Relaxed structures: Sb2S2Se

In Sb2S2Se, one Se atom in 7 was replaced by O, Cl or As. All runs used one cell of 35 atoms, in which the atoms and the lattice relaxed.

O substituting for Se in Sb2S2Se (R3m), 1 in 7, relaxed in r2SCAN+D3(BJ) (VASP):
{"group": "R3", "cell": {"a": 10.381, "c": 28.482}, "sites": [["O", "3a", 0, 0, 0.7491], ["S", "3a", 0, 0, 0.2234], ["S", "3a", 0, 0, 0.9908], ["S", "9b", 0.0452, 0.2267, 0.8846], ["S", "9b", 0.0467, 0.2348, 0.6671], ["S", "9b", 0.1303, 0.6958, 0.9997], ["S", "9b", 0.1504, 0.7273, 0.2191], ["Sb", "3a", 0, 0, 0.3953], ["Sb", "3a", 0, 0, 0.5996], ["Sb", "9b", 0.0536, 0.2358, 0.0715], ["Sb", "9b", 0.0586, 0.2406, 0.2719], ["Sb", "9b", 0.1513, 0.7089, 0.6004], ["Sb", "9b", 0.1644, 0.7156, 0.3909], ["Se", "9b", 0.0405, 0.2371, 0.4525], ["Se", "9b", 0.1483, 0.7229, 0.7896]]}

O substituting for Se in Sb2S2Se (R3m), 1 in 7, relaxed in rev-vdW-DF2 (VASP):
{"group": "R3", "cell": {"a": 10.404, "c": 27.947}, "sites": [["O", "3a", 0, 0, 0.2463], ["S", "3a", 0, 0, 0.0034], ["S", "3a", 0, 0, 0.7828], ["S", "9b", 0.0355, 0.8001, 0.6659], ["S", "9b", 0.0543, 0.8124, 0.4498], ["S", "9b", 0.1415, 0.4265, 0.0014], ["S", "9b", 0.1458, 0.4346, 0.7833], ["Sb", "3a", 0, 0, 0.3993], ["Sb", "3a", 0, 0, 0.6019], ["Sb", "9b", 0.0442, 0.8113, 0.0647], ["Sb", "9b", 0.0456, 0.8247, 0.2716], ["Sb", "9b", 0.1445, 0.428, 0.3978], ["Sb", "9b", 0.1474, 0.4272, 0.5994], ["Se", "9b", 0.0547, 0.8118, 0.8771], ["Se", "9b", 0.1394, 0.4255, 0.2111]]}

Cl substituting for Se in Sb2S2Se (R3m), 1 in 7, relaxed in r2SCAN+D3(BJ) (VASP):
{"group": "R3", "cell": {"a": 10.526, "c": 28.126}, "sites": [["Cl", "3a", 0, 0, 0.7922], ["S", "3a", 0, 0, 0.2147], ["S", "3a", 0, 0, 0.9972], ["S", "9b", 0.034, 0.2473, 0.8845], ["S", "9b", 0.0567, 0.2475, 0.6611], ["S", "9b", 0.1206, 0.7041, 0.0059], ["S", "9b", 0.1474, 0.7209, 0.221], ["Sb", "3a", 0, 0, 0.3944], ["Sb", "3a", 0, 0, 0.6052], ["Sb", "9b", 0.048, 0.2409, 0.264], ["Sb", "9b", 0.0529, 0.2398, 0.0618], ["Sb", "9b", 0.1333, 0.7148, 0.3956], ["Sb", "9b", 0.1526, 0.7319, 0.6038], ["Se", "9b", 0.0455, 0.233, 0.4497], ["Se", "9b", 0.1395, 0.7116, 0.7846]]}

Cl substituting for Se in Sb2S2Se (R3m), 1 in 7, relaxed in rev-vdW-DF2 (VASP):
{"group": "R3", "cell": {"a": 10.588, "c": 27.544}, "sites": [["Cl", "3a", 0, 0, 0.2131], ["S", "3a", 0, 0, 0.0033], ["S", "3a", 0, 0, 0.7835], ["S", "9b", 0.0389, 0.7968, 0.6642], ["S", "9b", 0.056, 0.8129, 0.4491], ["S", "9b", 0.1391, 0.4278, 0.7829], ["S", "9b", 0.1445, 0.4273, 0.0031], ["Sb", "3a", 0, 0, 0.3975], ["Sb", "3a", 0, 0, 0.6022], ["Sb", "9b", 0.0494, 0.8009, 0.2733], ["Sb", "9b", 0.051, 0.8128, 0.0647], ["Sb", "9b", 0.1396, 0.4254, 0.4008], ["Sb", "9b", 0.1418, 0.4291, 0.6028], ["Se", "9b", 0.0449, 0.8078, 0.8796], ["Se", "9b", 0.1436, 0.4292, 0.2129]]}

As substituting for Se in Sb2S2Se (R3m), 1 in 7, relaxed in r2SCAN+D3(BJ) (VASP):
{"group": "R3", "cell": {"a": 10.394, "c": 28.225}, "sites": [["As", "3a", 0, 0, 0.7896], ["S", "3a", 0, 0, 0.0023], ["S", "3a", 0, 0, 0.2193], ["S", "9b", 0.0478, 0.2482, 0.6661], ["S", "9b", 0.0523, 0.2365, 0.8845], ["S", "9b", 0.1379, 0.6912, 0.2174], ["S", "9b", 0.1545, 0.7203, 0.9938], ["Sb", "3a", 0, 0, 0.3965], ["Sb", "3a", 0, 0, 0.5988], ["Sb", "9b", 0.0373, 0.2295, 0.2706], ["Sb", "9b", 0.0432, 0.2362, 0.06], ["Sb", "9b", 0.1467, 0.7107, 0.4008], ["Sb", "9b", 0.1487, 0.7249, 0.6005], ["Se", "9b", 0.0493, 0.2378, 0.452], ["Se", "9b", 0.1477, 0.7204, 0.7855]]}

As substituting for Se in Sb2S2Se (R3m), 1 in 7, relaxed in rev-vdW-DF2 (VASP):
{"group": "R3", "cell": {"a": 10.445, "c": 27.749}, "sites": [["As", "3a", 0, 0, 0.7936], ["S", "3a", 0, 0, 0.2157], ["S", "3a", 0, 0, 0.9992], ["S", "9b", 0.0476, 0.2371, 0.8817], ["S", "9b", 0.048, 0.2415, 0.6644], ["S", "9b", 0.1418, 0.7072, 0.2155], ["S", "9b", 0.1488, 0.7179, 0.996], ["Sb", "3a", 0, 0, 0.3957], ["Sb", "3a", 0, 0, 0.6003], ["Sb", "9b", 0.0445, 0.2354, 0.2684], ["Sb", "9b", 0.0472, 0.2383, 0.0618], ["Sb", "9b", 0.1438, 0.7181, 0.6002], ["Sb", "9b", 0.1486, 0.7122, 0.4014], ["Se", "9b", 0.0469, 0.2372, 0.4546], ["Se", "9b", 0.1448, 0.7153, 0.7879]]}
